Relaxed structures: W2RuCuAl4

One point defect at a time was put into W2RuCuAl4: Cu-on-Al antisite (next to 8 Al and 4 W); Cu vacancy; Cu-on-W antisite (12-fold site). The perfect cell has 32 atoms. Its lattice was held, and the atoms relaxed.

A neutral Cu-on-Al antisite (next to 8 Al and 4 W) in W2RuCuAl4 (Pmm2), 32-atom cell, relaxed in r2SCAN:
{"group": "Fmm2", "cell": {"a": 8.691, "b": 11.74, "c": 17.846}, "sites": [["Al", "4a", 0, 0, 0.6334], ["Al", "8c", 0, 0.1232, 0.2652], ["Al", "8c", 0, 0.1266, 0.7685], ["Al", "8c", 0, 0.2483, 0.6326], ["Al", "16e", 0.2437, 0.1212, 0.1091], ["Al", "16e", 0.2498, 0.1253, 0.3726], ["Cu", "4a", 0, 0, 0.1374], ["Cu", "8b", 0.25, 0.25, 0.4864], ["Cu", "8d", 0.25, 0, 0.9852], ["Ru", "4a", 0, 0, 0.3836], ["Ru", "4a", 0, 0, 0.8828], ["Ru", "8c", 0, 0.2496, 0.3838], ["W", "8b", 0.25, 0.25, 0.2408], ["W", "8c", 0, 0.1241, 0.0064], ["W", "8c", 0, 0.1245, 0.5068], ["W", "8d", 0.2467, 0, 0.7425]]}

A neutral Cu-on-Al antisite (next to 8 Al and 4 W) in W2RuCuAl4 (Pmm2), 32-atom cell, relaxed in PBEsol:
{"group": "Fmm2", "cell": {"a": 8.662, "b": 11.736, "c": 17.812}, "sites": [["Al", "4a", 0, 0, 0.6333], ["Al", "8c", 0, 0.123, 0.2651], ["Al", "8c", 0, 0.1268, 0.7685], ["Al", "8c", 0, 0.2481, 0.6325], ["Al", "16e", 0.2434, 0.1211, 0.1091], ["Al", "16e", 0.2497, 0.1254, 0.3725], ["Cu", "4a", 0, 0, 0.1378], ["Cu", "8b", 0.25, 0.25, 0.4862], ["Cu", "8d", 0.25, 0, 0.9849], ["Ru", "4a", 0, 0, 0.3839], ["Ru", "4a", 0, 0, 0.883], ["Ru", "8c", 0, 0.2496, 0.3841], ["W", "8b", 0.25, 0.25, 0.2407], ["W", "8c", 0, 0.1239, 0.0065], ["W", "8c", 0, 0.1245, 0.5068], ["W", "8d", 0.2466, 0, 0.7425]]}

A neutral Cu vacancy in W2RuCuAl4 (Pmm2), 32-atom cell, relaxed in r2SCAN:
{"group": "Fmm2", "cell": {"a": 8.691, "b": 11.74, "c": 17.846}, "sites": [["Al", "8b", 0.25, 0.25, 0.3828], ["Al", "8c", 0, 0.1208, 0.6304], ["Al", "8c", 0, 0.123, 0.3588], ["Al", "8c", 0, 0.1238, 0.12], ["Al", "8c", 0, 0.1254, 0.8548], ["Al", "8d", 0.2448, 0, 0.8829], ["Al", "16e", 0.2487, 0.1253, 0.0183], ["Cu", "4a", 0, 0, 0.2358], ["Cu", "8c", 0, 0.2395, 0.2368], ["Ru", "8b", 0.25, 0.25, 0.1339], ["Ru", "8d", 0.2491, 0, 0.1336], ["W", "4a", 0, 0, 0.4936], ["W", "4a", 0, 0, 0.9875], ["W", "8c", 0, 0.2471, 0.4911], ["W", "16e", 0.2442, 0.1229, 0.7562]]}

A neutral Cu vacancy in W2RuCuAl4 (Pmm2), 32-atom cell, relaxed in PBEsol:
{"group": "Fmm2", "cell": {"a": 8.662, "b": 11.736, "c": 17.812}, "sites": [["Al", "8b", 0.25, 0.25, 0.3826], ["Al", "8c", 0, 0.1204, 0.6316], ["Al", "8c", 0, 0.1229, 0.3588], ["Al", "8c", 0, 0.1241, 0.1198], ["Al", "8c", 0, 0.1251, 0.8546], ["Al", "8d", 0.2448, 0, 0.8829], ["Al", "16e", 0.2484, 0.1253, 0.0182], ["Cu", "4a", 0, 0, 0.2353], ["Cu", "8c", 0, 0.2392, 0.2367], ["Ru", "8b", 0.25, 0.25, 0.1341], ["Ru", "8d", 0.2488, 0, 0.1337], ["W", "4a", 0, 0, 0.494], ["W", "4a", 0, 0, 0.9873], ["W", "8c", 0, 0.2464, 0.491], ["W", "16e", 0.2441, 0.1227, 0.756]]}

A neutral Cu-on-W antisite (12-fold site) in W2RuCuAl4 (Pmm2), 32-atom cell, relaxed in r2SCAN:
{"group": "Fmm2", "cell": {"a": 8.691, "b": 11.74, "c": 17.846}, "sites": [["Al", "8b", 0.25, 0.25, 0.3877], ["Al", "8c", 0, 0.1229, 0.622], ["Al", "8c", 0, 0.1232, 0.1201], ["Al", "8c", 0, 0.1266, 0.3548], ["Al", "8c", 0, 0.1308, 0.8592], ["Al", "8d", 0.2431, 0, 0.3823], ["Al", "16e", 0.2429, 0.1226, 0.0191], ["Cu", "4a", 0, 0, 0.2341], ["Cu", "4a", 0, 0, 0.7396], ["Cu", "4a", 0, 0, 0.9844], ["Cu", "8c", 0, 0.2491, 0.2336], ["Ru", "8b", 0.25, 0.25, 0.1327], ["Ru", "8d", 0.2494, 0, 0.6374], ["W", "4a", 0, 0, 0.4869], ["W", "8c", 0, 0.2416, 0.4914], ["W", "16e", 0.2483, 0.1267, 0.7589]]}

A neutral Cu-on-W antisite (12-fold site) in W2RuCuAl4 (Pmm2), 32-atom cell, relaxed in PBEsol:
{"group": "Fmm2", "cell": {"a": 8.662, "b": 11.736, "c": 17.812}, "sites": [["Al", "8b", 0.25, 0.25, 0.3878], ["Al", "8c", 0, 0.1228, 0.6223], ["Al", "8c", 0, 0.123, 0.1202], ["Al", "8c", 0, 0.1267, 0.3548], ["Al", "8c", 0, 0.1307, 0.8589], ["Al", "8d", 0.2432, 0, 0.3822], ["Al", "16e", 0.2424, 0.1219, 0.0192], ["Cu", "4a", 0, 0, 0.234], ["Cu", "4a", 0, 0, 0.7393], ["Cu", "4a", 0, 0, 0.9831], ["Cu", "8c", 0, 0.2489, 0.2334], ["Ru", "8b", 0.25, 0.25, 0.1329], ["Ru", "8d", 0.2493, 0, 0.6379], ["W", "4a", 0, 0, 0.4869], ["W", "8c", 0, 0.2414, 0.4916], ["W", "16e", 0.2483, 0.1268, 0.759]]}

A neutral Cu-on-W antisite (12-fold site) in W2RuCuAl4 (Pmm2), 32-atom cell, relaxed in r2SCAN+SOC:
{"group": "Fmm2", "cell": {"a": 8.692, "b": 11.741, "c": 17.846}, "sites": [["Al", "8b", 0.25, 0.25, 0.3879], ["Al", "8c", 0, 0.1231, 0.1198], ["Al", "8c", 0, 0.1231, 0.6221], ["Al", "8c", 0, 0.1264, 0.3549], ["Al", "8c", 0, 0.1309, 0.859], ["Al", "8d", 0.2435, 0, 0.3826], ["Al", "16e", 0.2427, 0.1224, 0.0192], ["Cu", "4a", 0, 0, 0.234], ["Cu", "4a", 0, 0, 0.7395], ["Cu", "4a", 0, 0, 0.9837], ["Cu", "8c", 0, 0.2487, 0.2336], ["Ru", "8b", 0.25, 0.25, 0.1328], ["Ru", "8d", 0.249, 0, 0.6375], ["W", "4a", 0, 0, 0.4871], ["W", "8c", 0, 0.2416, 0.4912], ["W", "16e", 0.2483, 0.1266, 0.759]]}
